Crystal record: V2Ru3Cu (P4/mmm)

This crystal was modelled from V2Ru3Zn (P4/mmm) by replacing Zn by Cu.

How was it computed?
Structure relaxed by r2SCAN in our DFT code. Relaxed separately: the hybrid HSE06 (our DFT code).

Computing times, on virtual CPUs of a shared AMD EPYC server
Method | k-points | One run
r2SCAN (our DFT code) | 13×13×5 | 43 s on 1 CPU
r2SCAN+rVV10 (VASP) | 13×13×5 | not given
OFR2 (VASP) | 13×13×5 | not given
HSE06 (our DFT code) | 11×11×4 | 28 s on 6 CPUs
One run is the wall time to compute the 6-atom cell from scratch, at fixed geometry with those k-points, plus any analysis of its bands, orbitals and charges, which differs between methods.

The plasma energy is the unscreened one, from the bands' slopes on the Fermi surface, which was sampled on a fine grid of its own, and not on the k-mesh. It is not the plasmon's energy, which is shifted by transitions between bands. Among metals that have been measured, Drude fits to optical data mostly come within 10% of such values for simple and noble metals. They are up to about 40% lower for transition metals and their compounds, and lower still for strongly correlated ones. The mean over directions is a root mean square. The resistivity is only the part that phonons cause in a perfect, ordered crystal, by the Boltzmann equation with harmonic phonons and no thermal expansion. In tests, half of 74 compounds measured 1.1 to 2 times r2SCAN's value, or 1.2 to 2.1 times PBEsol's, in part from their defects. A quarter measured more, carbides often several times as much, and a few about a third less than was computed. The mean over directions is the inverse of the mean conductivity, and is near a polycrystal's value. HSE06 tends to make a metal's bands too wide and its moments too large, so a GGA is often nearer to measurement.

Where are the atoms?
The crystal is tetragonal (P4/mmm). Its primitive cell in POSCAR format:
V2Ru3Cu
1.0
3.0099 0 0
0 3.0099 0
0 0 8.6804
V Cu Ru
2 1 3
Direct
0 0 0.18
0 0 0.82
0 0 0.5
0.5 0.5 0
0.5 0.5 0.3299
0.5 0.5 0.6701

What does the calculation predict?
Method | Formation energy (eV/atom) | Volume per atom (Å³) | Resistivity from phonons at 300 K (mean over directions), in μΩ cm | Drude plasma energy (mean over directions), in eV
r2SCAN | −0.229 | 13.11 | 15.3 | 4.01
HSE06 | −0.327 | 12.99 | n/a | n/a

It has no band gap in r2SCAN, and the states at the Fermi level are mainly Ru d and V d. It has none in HSE06 either. PBEsol in our DFT code disagrees on the resistivity from phonons at 300 K (mean over directions), giving 19.6 μΩ cm.

What is known of its stability?
At 0 K, r2SCAN finds no imaginary vibration in a supercell of 192 atoms.